Relaxed structures: CoPd

Films of CoPd with (100) faces were cut to different thicknesses. Each has the bulk's composition, and bare surfaces. Indices refer to the conventional cell of the ordered crystal (Pmmn). On the cubic axes of the simpler crystal in which Co and Pd aren't told apart, (100) is of the type {110}. The in-plane lattice was held at the bulk's, and all atoms relaxed.

CoPd (Pmmn), spin-polarized, relaxed in PBEsol (VASP):
{"group": "Pmmn", "origin": 2, "cell": {"a": 2.637, "b": 3.545, "c": 5.425}, "sites": [["Co", "2a", 0.25, 0.25, 0.6056], ["Pd", "2a", 0.25, 0.25, 0.1429]]}

The (100) surface of CoPd (Pmmn), 4.0 Å film, spin-polarized, relaxed in PBEsol (VASP):
6
Lattice="3.5454 0 0 0 5.4251 0 0 0 15.6367" pbc="T T F"
Pd 1.773 4.65 6.483
Co 1.773 2.155 6.691
Pd 0 0.728 7.818
Co 0 3.302 7.818
Co 1.773 2.155 8.946
Pd 1.773 4.65 9.153

The (100) surface of CoPd (Pmmn), 5.3 Å film, spin-polarized, relaxed in PBEsol (VASP):
8
Lattice="3.5454 0 0 0 5.4251 0 0 0 16.955" pbc="T T F"
Pd 1.773 4.611 6.467
Co 1.773 2.163 6.789
Pd 0 0.713 7.721
Co 0 3.335 7.808
Co 1.773 2.09 9.147
Pd 1.773 4.712 9.234
Co 0 3.262 10.166
Pd 0 0.814 10.488

The (100) surface of CoPd (Pmmn), 6.6 Å film, spin-polarized, relaxed in PBEsol (VASP):
10
Lattice="3.5454 0 0 0 5.4251 0 0 0 18.2733" pbc="T T F"
Pd 1.773 4.63 6.483
Co 1.773 2.177 6.775
Pd 0 0.738 7.724
Co 0 3.302 7.856
Co 1.773 2.111 9.137
Pd 1.773 4.683 9.137
Co 0 3.302 10.418
Pd 0 0.738 10.549
Co 1.773 2.177 11.498
Pd 1.773 4.63 11.79

The (100) surface of CoPd (Pmmn), 7.9 Å film, spin-polarized, relaxed in PBEsol (VASP):
12
Lattice="3.5454 0 0 0 5.4251 0 0 0 19.5917" pbc="T T F"
Pd 1.773 4.649 6.466
Co 1.773 2.194 6.779
Pd 0 0.752 7.739
Co 0 3.303 7.858
Pd 1.773 4.664 9.124
Co 1.773 2.126 9.153
Co 0 3.299 10.439
Pd 0 0.761 10.468
Co 1.773 2.122 11.733
Pd 1.773 4.673 11.852
Co 0 3.231 12.812
Pd 0 0.776 13.125
